Relaxed structures: TiS3

In TiS3, a fraction x of the S atoms was replaced by Te. Every composition used one cell of 8 atoms with 6 of these sites, and the atoms and the lattice relaxed.

TiS3 (P21/m), relaxed in LDA (CP2K):
{"group": "P2_1/m", "cell": {"a": 4.862, "b": 3.326, "c": 8.59, "beta": 97.13}, "sites": [["S", "2e", 0.0345, 0.75, 0.8255], ["S", "2e", 0.262, 0.25, 0.5523], ["S", "2e", 0.3831, 0.25, 0.1692], ["Ti", "2e", 0.2158, 0.75, 0.3445]]}

TiTeS2 (Pmn21), relaxed in rVV10 (our DFT code):
{"group": "Pmn2_1", "cell": {"a": 3.569, "b": 9.567, "c": 5.147}, "sites": [["S", "2a", 0, 0.4573, 0.2549], ["S", "2a", 0, 0.7825, 0.4769], ["Te", "2a", 0, 0.8458, 0.0148], ["Ti", "2a", 0, 0.3609, 0.7534]]}

TiTeS2 (Pmn21), relaxed in HSE06+D3(BJ) (our DFT code):
{"group": "Pmn2_1", "cell": {"a": 3.485, "b": 9.116, "c": 4.945}, "sites": [["S", "2a", 0, 0.4559, 0.2524], ["S", "2a", 0, 0.787, 0.4845], ["Te", "2a", 0, 0.8493, 0.0104], ["Ti", "2a", 0, 0.3563, 0.7526]]}

TiTeS2 (Pmn21), relaxed in LDA (CP2K):
{"group": "Pmn2_1", "cell": {"a": 3.412, "b": 9.385, "c": 4.992}, "sites": [["S", "2a", 0, 0.4544, 0.2576], ["S", "2a", 0, 0.7811, 0.4819], ["Te", "2a", 0, 0.8477, 0.0069], ["Ti", "2a", 0, 0.3613, 0.7536]]}

TiTe2S (P21/m), relaxed in rVV10 (our DFT code):
{"group": "P2_1/m", "cell": {"a": 5.503, "b": 3.676, "c": 9.942, "beta": 102.06}, "sites": [["S", "2e", 0.0788, 0.75, 0.8073], ["Te", "2e", 0.274, 0.25, 0.5517], ["Te", "2e", 0.3687, 0.25, 0.1467], ["Ti", "2e", 0.1795, 0.75, 0.3192]]}

TiTe2S (P21/m), relaxed in BEEF-vdW (VASP):
{"group": "P2_1/m", "cell": {"a": 5.533, "b": 3.677, "c": 10.281, "beta": 100.74}, "sites": [["S", "2e", 0.0603, 0.75, 0.7917], ["Te", "2e", 0.2724, 0.25, 0.5502], ["Te", "2e", 0.3571, 0.25, 0.1563], ["Ti", "2e", 0.1891, 0.75, 0.3325]]}

TiTe2S (P21/m), relaxed in HSE06+D3(BJ) (our DFT code):
{"group": "P2_1/m", "cell": {"a": 5.263, "b": 3.537, "c": 9.39, "beta": 101.82}, "sites": [["S", "2e", 0.0871, 0.75, 0.8194], ["Te", "2e", 0.2723, 0.25, 0.5537], ["Te", "2e", 0.3799, 0.25, 0.1419], ["Ti", "2e", 0.1794, 0.75, 0.3147]]}

TiTe2S (P21/m), relaxed in LDA (CP2K):
{"group": "P2_1/m", "cell": {"a": 5.351, "b": 3.565, "c": 9.612, "beta": 102.24}, "sites": [["S", "2e", 0.0866, 0.75, 0.8097], ["Te", "2e", 0.274, 0.25, 0.5529], ["Te", "2e", 0.3742, 0.25, 0.145], ["Ti", "2e", 0.1766, 0.75, 0.3169]]}

Ti2Te5S (Pm), relaxed in rVV10 (our DFT code):
{"group": "Pm", "cell": {"a": 5.843, "b": 3.742, "c": 9.998, "beta": 100.12}, "sites": [["S", "1a", 0.9566, 0, 0.1976], ["Te", "1a", 0.2661, 0, 0.5465], ["Te", "1a", 0.3674, 0, 0.1525], ["Te", "1b", 0.0886, 0.5, 0.8211], ["Te", "1b", 0.6181, 0.5, 0.8475], ["Te", "1b", 0.7243, 0.5, 0.4437], ["Ti", "1a", 0.7898, 0, 0.6666], ["Ti", "1b", 0.189, 0.5, 0.3246]]}

Ti2Te5S (Pm), relaxed in HSE06+D3(BJ) (our DFT code):
{"group": "Pm", "cell": {"a": 5.565, "b": 3.622, "c": 9.476, "beta": 100.06}, "sites": [["S", "1a", 0.9485, 0, 0.1875], ["Te", "1a", 0.2634, 0, 0.5489], ["Te", "1a", 0.3702, 0, 0.1471], ["Te", "1b", 0.0952, 0.5, 0.8283], ["Te", "1b", 0.6184, 0.5, 0.8554], ["Te", "1b", 0.7244, 0.5, 0.4412], ["Ti", "1a", 0.7919, 0, 0.6689], ["Ti", "1b", 0.1879, 0.5, 0.3227]]}

Ti2Te5S (Pm), relaxed in LDA (CP2K):
{"group": "Pm", "cell": {"a": 5.658, "b": 3.594, "c": 9.712, "beta": 101.29}, "sites": [["S", "1a", 0.9301, 0, 0.1908], ["Te", "1a", 0.2627, 0, 0.5465], ["Te", "1a", 0.3828, 0, 0.1559], ["Te", "1b", 0.1052, 0.5, 0.8258], ["Te", "1b", 0.6301, 0.5, 0.8544], ["Te", "1b", 0.7204, 0.5, 0.4423], ["Ti", "1a", 0.7945, 0, 0.6683], ["Ti", "1b", 0.1741, 0.5, 0.3159]]}

TiTe3 (P21/m), relaxed in BEEF-vdW (VASP):
{"group": "P2_1/m", "cell": {"a": 6.052, "b": 3.78, "c": 10.275, "beta": 100.41}, "sites": [["Te", "2e", 0.0674, 0.75, 0.8128], ["Te", "2e", 0.278, 0.25, 0.546], ["Te", "2e", 0.3925, 0.25, 0.1661], ["Ti", "2e", 0.2257, 0.75, 0.3342]]}

TiTe3 (P21/m), relaxed in LDA (CP2K):
{"group": "P2_1/m", "cell": {"a": 5.877, "b": 3.661, "c": 9.772, "beta": 99.25}, "sites": [["Te", "2e", 0.0769, 0.75, 0.8261], ["Te", "2e", 0.2697, 0.25, 0.5497], ["Te", "2e", 0.4008, 0.25, 0.1611], ["Ti", "2e", 0.2129, 0.75, 0.3299]]}
